Relaxed structures: ZrCo2Zn

In ZrCo2Zn, one Zn atom in 8 was replaced by Mg, Cd or Hg. All runs used one cell of 32 atoms, in which the atoms and the lattice relaxed.

ZrCo2Zn (P4/mmm), relaxed in HISS:
{"group": "P4/mmm", "cell": {"a": 4.087, "c": 3.16}, "sites": [["Co", "2e", 0, 0.5, 0.5], ["Zn", "1c", 0.5, 0.5, 0], ["Zr", "1a", 0, 0, 0]]}

ZrCo2Zn (P4/mmm), relaxed in HSE06:
{"group": "P4/mmm", "cell": {"a": 4.068, "c": 3.217}, "sites": [["Co", "2e", 0, 0.5, 0.5], ["Zn", "1c", 0.5, 0.5, 0], ["Zr", "1a", 0, 0, 0]]}

Mg substituting for Zn in ZrCo2Zn (P4/mmm), 1 in 8, relaxed in r2SCAN:
{"group": "I4/mmm", "cell": {"a": 8.119, "c": 13.077}, "sites": [["Co", "16n", 0, 0.2488, 0.1264], ["Co", "16n", 0, 0.2564, 0.3752], ["Mg", "2b", 0, 0, 0.5], ["Zn", "2a", 0, 0, 0], ["Zn", "4c", 0, 0.5, 0], ["Zn", "4d", 0, 0.5, 0.25], ["Zn", "4e", 0, 0, 0.2554], ["Zr", "8f", 0.25, 0.25, 0.25], ["Zr", "8h", 0.2462, 0.2462, 0]]}

Mg substituting for Zn in ZrCo2Zn (P4/mmm), 1 in 8, relaxed in PBEsol:
{"group": "I4/mmm", "cell": {"a": 8.051, "c": 13.066}, "sites": [["Co", "16n", 0, 0.2487, 0.1263], ["Co", "16n", 0, 0.2567, 0.375], ["Mg", "2b", 0, 0, 0.5], ["Zn", "2a", 0, 0, 0], ["Zn", "4c", 0, 0.5, 0], ["Zn", "4d", 0, 0.5, 0.25], ["Zn", "4e", 0, 0, 0.2553], ["Zr", "8f", 0.25, 0.25, 0.25], ["Zr", "8h", 0.2463, 0.2463, 0]]}

Mg substituting for Zn in ZrCo2Zn (P4/mmm), 1 in 8, relaxed in HISS:
{"group": "I4/mmm", "cell": {"a": 8.23, "c": 12.588}, "sites": [["Co", "16n", 0, 0.2497, 0.1259], ["Co", "16n", 0, 0.2542, 0.3756], ["Mg", "2b", 0, 0, 0.5], ["Zn", "2a", 0, 0, 0], ["Zn", "4c", 0, 0.5, 0], ["Zn", "4d", 0, 0.5, 0.25], ["Zn", "4e", 0, 0, 0.2533], ["Zr", "8f", 0.25, 0.25, 0.25], ["Zr", "8h", 0.2465, 0.2465, 0]]}

Mg substituting for Zn in ZrCo2Zn (P4/mmm), 1 in 8, relaxed in HSE06:
{"group": "I4/mmm", "cell": {"a": 8.203, "c": 12.777}, "sites": [["Co", "16n", 0, 0.2495, 0.126], ["Co", "16n", 0, 0.2545, 0.3755], ["Mg", "2b", 0, 0, 0.5], ["Zn", "2a", 0, 0, 0], ["Zn", "4c", 0, 0.5, 0], ["Zn", "4d", 0, 0.5, 0.25], ["Zn", "4e", 0, 0, 0.2538], ["Zr", "8f", 0.25, 0.25, 0.25], ["Zr", "8h", 0.2464, 0.2464, 0]]}

Cd substituting for Zn in ZrCo2Zn (P4/mmm), 1 in 8, relaxed in r2SCAN:
{"group": "I4/mmm", "cell": {"a": 8.106, "c": 13.168}, "sites": [["Cd", "2b", 0, 0, 0.5], ["Co", "16n", 0, 0.2496, 0.126], ["Co", "16n", 0, 0.2568, 0.3733], ["Zn", "2a", 0, 0, 0], ["Zn", "4c", 0, 0.5, 0], ["Zn", "4d", 0, 0.5, 0.25], ["Zn", "4e", 0, 0, 0.2517], ["Zr", "8f", 0.25, 0.25, 0.25], ["Zr", "8h", 0.2462, 0.2462, 0]]}

Cd substituting for Zn in ZrCo2Zn (P4/mmm), 1 in 8, relaxed in PBEsol:
{"group": "I4/mmm", "cell": {"a": 8.038, "c": 13.15}, "sites": [["Cd", "2b", 0, 0, 0.5], ["Co", "16n", 0, 0.2495, 0.126], ["Co", "16n", 0, 0.2568, 0.3734], ["Zn", "2a", 0, 0, 0], ["Zn", "4c", 0, 0.5, 0], ["Zn", "4d", 0, 0.5, 0.25], ["Zn", "4e", 0, 0, 0.2519], ["Zr", "8f", 0.25, 0.25, 0.25], ["Zr", "8h", 0.2463, 0.2463, 0]]}

Cd substituting for Zn in ZrCo2Zn (P4/mmm), 1 in 8, relaxed in HISS:
{"group": "I4/mmm", "cell": {"a": 8.218, "c": 12.671}, "sites": [["Cd", "2b", 0, 0, 0.5], ["Co", "16n", 0, 0.2498, 0.1258], ["Co", "16n", 0, 0.2558, 0.3733], ["Zn", "2a", 0, 0, 0], ["Zn", "4c", 0, 0.5, 0], ["Zn", "4d", 0, 0.5, 0.25], ["Zn", "4e", 0, 0, 0.2506], ["Zr", "8f", 0.25, 0.25, 0.25], ["Zr", "8h", 0.2468, 0.2468, 0]]}

Cd substituting for Zn in ZrCo2Zn (P4/mmm), 1 in 8, relaxed in HSE06:
{"group": "I4/mmm", "cell": {"a": 8.183, "c": 12.889}, "sites": [["Cd", "2b", 0, 0, 0.5], ["Co", "16n", 0, 0.2498, 0.1258], ["Co", "16n", 0, 0.2557, 0.3732], ["Zn", "2a", 0, 0, 0], ["Zn", "4c", 0, 0.5, 0], ["Zn", "4d", 0, 0.5, 0.25], ["Zn", "4e", 0, 0, 0.2508], ["Zr", "8f", 0.25, 0.25, 0.25], ["Zr", "8h", 0.2467, 0.2467, 0]]}

Hg substituting for Zn in ZrCo2Zn (P4/mmm), 1 in 8, relaxed in r2SCAN:
{"group": "I4/mmm", "cell": {"a": 8.09, "c": 13.233}, "sites": [["Co", "16n", 0, 0.2502, 0.1257], ["Co", "16n", 0, 0.2559, 0.3725], ["Hg", "2b", 0, 0, 0.5], ["Zn", "2a", 0, 0, 0], ["Zn", "4c", 0, 0.5, 0], ["Zn", "4d", 0, 0.5, 0.25], ["Zn", "4e", 0, 0, 0.2492], ["Zr", "8f", 0.25, 0.25, 0.25], ["Zr", "8h", 0.2465, 0.2465, 0]]}

Hg substituting for Zn in ZrCo2Zn (P4/mmm), 1 in 8, relaxed in PBEsol:
{"group": "I4/mmm", "cell": {"a": 8.028, "c": 13.201}, "sites": [["Co", "16n", 0, 0.2501, 0.3742], ["Co", "16n", 0, 0.2561, 0.1274], ["Hg", "2a", 0, 0, 0], ["Zn", "2b", 0, 0, 0.5], ["Zn", "4c", 0, 0.5, 0], ["Zn", "4d", 0, 0.5, 0.25], ["Zn", "4e", 0, 0, 0.2503], ["Zr", "8f", 0.25, 0.25, 0.25], ["Zr", "8h", 0.2465, 0.2465, 0.5]]}

Hg substituting for Zn in ZrCo2Zn (P4/mmm), 1 in 8, relaxed in HISS:
{"group": "I4/mmm", "cell": {"a": 8.192, "c": 12.746}, "sites": [["Co", "16n", 0, 0.2503, 0.3747], ["Co", "16n", 0, 0.2547, 0.128], ["Hg", "2a", 0, 0, 0], ["Zn", "2b", 0, 0, 0.5], ["Zn", "4c", 0, 0.5, 0], ["Zn", "4d", 0, 0.5, 0.25], ["Zn", "4e", 0, 0, 0.2522], ["Zr", "8f", 0.25, 0.25, 0.25], ["Zr", "8h", 0.2477, 0.2477, 0.5]]}

Hg substituting for Zn in ZrCo2Zn (P4/mmm), 1 in 8, relaxed in HSE06:
{"group": "I4/mmm", "cell": {"a": 8.156, "c": 12.973}, "sites": [["Co", "16n", 0, 0.2503, 0.3746], ["Co", "16n", 0, 0.2547, 0.1279], ["Hg", "2a", 0, 0, 0], ["Zn", "2b", 0, 0, 0.5], ["Zn", "4c", 0, 0.5, 0], ["Zn", "4d", 0, 0.5, 0.25], ["Zn", "4e", 0, 0, 0.2518], ["Zr", "8f", 0.25, 0.25, 0.25], ["Zr", "8h", 0.2473, 0.2473, 0.5]]}
